Crystal record: Ni3InAl2 (P4/mmm)

The starting structure is a calculated one from the Alexandria database (agm005781797).

We optimised the atoms and lattice with plane-wave r2SCAN in our DFT code, keeping the symmetry. For comparison we relaxed it with the hybrid HSE06 (our DFT code).

Computing times, on virtual CPUs of a shared Intel Xeon server
Method | k-points | One run
r2SCAN (our DFT code) | 13×13×4 | 59 s on 1 CPU
SCAN+rVV10 (VASP) | 13×13×4 | not given
r2SCAN+rVV10 (our DFT code) | 13×13×4 | 43 s on 1 CPU
HSE12s (our DFT code) | 11×11×3 | 56 s on 4 CPUs
HSE06 (our DFT code) | 11×11×3 | 56 s on 4 CPUs
One run is the wall time to compute the 6-atom cell from scratch, at fixed geometry with those k-points, plus any analysis of its bands, orbitals and charges, which differs between methods.

The properties listed below are for a state with no moment on Ni. The plasma energy is the unscreened one, from the bands' slopes on the Fermi surface, which was sampled on a fine grid of its own, and not on the k-mesh. It is not the plasmon's energy, which is shifted by transitions between bands. Among metals that have been measured, Drude fits to optical data mostly come within 10% of such values for simple and noble metals. They are up to about 40% lower for transition metals and their compounds, and lower still for strongly correlated ones. The mean over directions is a root mean square. The resistivity is only the part that phonons cause in a perfect, ordered crystal, by the Boltzmann equation with harmonic phonons and no thermal expansion. In tests, half of 74 compounds measured 1.1 to 2 times r2SCAN's value, or 1.2 to 2.1 times PBEsol's, in part from their defects. A quarter measured more, carbides often several times as much, and a few about a third less than was computed. The mean over directions is the inverse of the mean conductivity, and is near a polycrystal's value. HSE06 tends to make a metal's bands too wide and its moments too large, so a GGA is often nearer to measurement.

The crystal is tetragonal, P4/mmm (No. 123), with a = 2.926 Å, c = 9.014 Å. Its sites are Al 2h (1/2, 1/2, 0.156); Ni 1a (0, 0, 0), 2g (0, 0, 0.302); In 1d (1/2, 1/2, 1/2).

Formation energy (eV/atom): r2SCAN gives −0.486, HSE06 gives −0.549
Volume per atom (Å³): r2SCAN gives 12.86, HSE06 gives 12.88
Resistivity from phonons at 300 K (mean over directions), in μΩ cm: r2SCAN gives 6.50
Drude plasma energy (mean over directions), in eV: r2SCAN gives 6.41

It has no band gap in r2SCAN. It has none in HSE12s or HSE06 either.

At 0 K, r2SCAN finds no imaginary vibration in a supercell of 192 atoms.